Relaxed structures: InAlPAs

In InAlPAs, every In atom was replaced by Ga or Tl. Each began in the structure of InAlPAs, and the atoms and the lattice relaxed within its symmetry.

InAlPAs (R3m), relaxed in SCAN+rVV10 (VASP):
{"group": "R3m", "cell": {"a": 4.082, "c": 19.942}, "sites": [["Al", "3a", 0, 0, 0.502], ["As", "3a", 0, 0, 0.1299], ["In", "3a", 0, 0, 0.9982], ["P", "3a", 0, 0, 0.6199]]}

GaAlPAs (R3m), relaxed in LDA (GPAW):
{"group": "R3m", "cell": {"a": 3.915, "c": 19.162}, "sites": [["Al", "3a", 0, 0, 0.5022], ["As", "3a", 0, 0, 0.1251], ["Ga", "3a", 0, 0, 0.9979], ["P", "3a", 0, 0, 0.6249]]}

GaAlPAs (R3m), relaxed in SCAN+rVV10 (VASP):
{"group": "R3m", "cell": {"a": 3.931, "c": 19.212}, "sites": [["Al", "3a", 0, 0, 0.4977], ["As", "3a", 0, 0, 0.8748], ["Ga", "3a", 0, 0, 0.0026], ["P", "3a", 0, 0, 0.3748]]}

TlAlPAs (R3m), relaxed in LDA (GPAW):
{"group": "R3m", "cell": {"a": 4.097, "c": 19.937}, "sites": [["Al", "3a", 0, 0, 0.5015], ["As", "3a", 0, 0, 0.1314], ["P", "3a", 0, 0, 0.6187], ["Tl", "3a", 0, 0, 0.9984]]}

TlAlPAs (R3m), relaxed in SCAN+rVV10 (VASP):
{"group": "R3m", "cell": {"a": 4.119, "c": 20.082}, "sites": [["Al", "3a", 0, 0, 0.4984], ["As", "3a", 0, 0, 0.8685], ["P", "3a", 0, 0, 0.3818], ["Tl", "3a", 0, 0, 0.0012]]}

GaAlPAs (R3m), held on the lattice of InAlPAs, relaxed in LDA (GPAW):
{"group": "R3m", "cell": {"a": 4.052, "c": 19.772}, "sites": [["Al", "3a", 0, 0, 0.502], ["As", "3a", 0, 0, 0.1254], ["Ga", "3a", 0, 0, 0.998], ["P", "3a", 0, 0, 0.6246]]}

GaAlPAs (R3m), held on the lattice of InAlPAs, relaxed in SCAN+rVV10 (VASP):
{"group": "R3m", "cell": {"a": 4.081, "c": 19.944}, "sites": [["Al", "3a", 0, 0, 0.498], ["As", "3a", 0, 0, 0.8746], ["Ga", "3a", 0, 0, 0.002], ["P", "3a", 0, 0, 0.3754]]}
